Relaxed structures: Cs5RbCl6

Films of Cs5RbCl6 with (10-10) faces were cut to different thicknesses. Each has the bulk's composition, and bare surfaces. Indices refer to the conventional cell of the ordered crystal (P-3m1). On the cubic axes of the simpler crystal in which Rb and Cs aren't told apart, (10-10) is of the type {211}. The in-plane lattice was held at the bulk's, and all atoms relaxed.

The (10-10) surface of Cs5RbCl6 (P-3m1), 4.2 Å film, relaxed in PBEsol:
12
Lattice="4.8321 0 0 0 23.7234 0 0 0 15.7894" pbc="T T F"
Cs 0 3.037 4.205
Cl 2.416 4.995 5.25
Cl 0 0.457 5.883
Cs 0 6.682 6.779
Cl 0 9.611 7.719
Rb 2.416 0 7.895
Cs 2.416 11.862 7.895
Cl 0 14.113 8.07
Cs 0 17.041 9.01
Cl 0 23.266 9.906
Cl 2.416 18.729 10.539
Cs 0 20.686 11.584

The (10-10) surface of Cs5RbCl6 (P-3m1), 8.4 Å film, relaxed in PBEsol:
24
Lattice="4.8321 0 0 0 23.7234 0 0 0 19.9734" pbc="T T F"
Cl 0 0.681 6.261
Cs 0 15.851 6.349
Cs 0 3.82 6.926
Cl 0 9.946 6.929
Cl 2.416 17.687 7.357
Cs 2.416 11.613 8.142
Rb 2.416 0.457 8.155
Cl 2.416 5.416 8.502
Cs 0 19.892 8.548
Cl 0 14.046 8.97
Cs 0 7.718 9.291
Cl 0 2.081 9.906
Cl 2.416 21.643 10.067
Cs 2.416 16.006 10.682
Cl 2.416 9.677 11.003
Cs 2.416 3.831 11.425
Cl 0 18.308 11.472
Cs 0 12.111 11.832
Rb 0 23.266 11.818
Cl 0 6.036 12.616
Cl 2.416 13.778 13.044
Cs 2.416 19.904 13.047
Cs 2.416 7.873 13.624
Cl 2.416 23.042 13.713

The (10-10) surface of Cs5RbCl6 (P-3m1), 12.6 Å film, relaxed in PBEsol:
36
Lattice="4.8321 0 0 0 23.7234 0 0 0 24.1575" pbc="T T F"
Cl 0 0.474 6.11
Cs 0 3.674 6.584
Cl 0 10.049 6.638
Cs 0 16.068 6.615
Cl 2.416 17.843 7.768
Cl 2.416 5.495 7.949
Cs 2.416 11.672 7.893
Rb 2.416 0.311 8.026
Cs 0 7.77 8.938
Cl 0 13.99 9.066
Cs 0 19.954 9.16
Cl 0 2.008 9.595
Cl 2.416 21.917 10.503
Cl 2.416 9.827 10.715
Cs 2.416 15.819 10.717
Cs 2.416 3.936 10.896
Cl 0 17.881 11.792
Rb 0 0 12.079
Cs 0 11.862 12.079
Cl 0 5.842 12.365
Cs 2.416 19.788 13.261
Cs 2.416 7.904 13.44
Cl 2.416 13.896 13.443
Cl 2.416 1.806 13.655
Cl 0 21.716 14.562
Cs 0 3.769 14.998
Cl 0 9.733 15.091
Cs 0 15.954 15.219
Rb 2.416 23.412 16.132
Cl 2.416 18.228 16.209
Cs 2.416 12.051 16.264
Cl 2.416 5.88 16.389
Cs 0 7.656 17.542
Cl 0 13.675 17.52
Cs 0 20.049 17.573
Cl 0 23.249 18.047
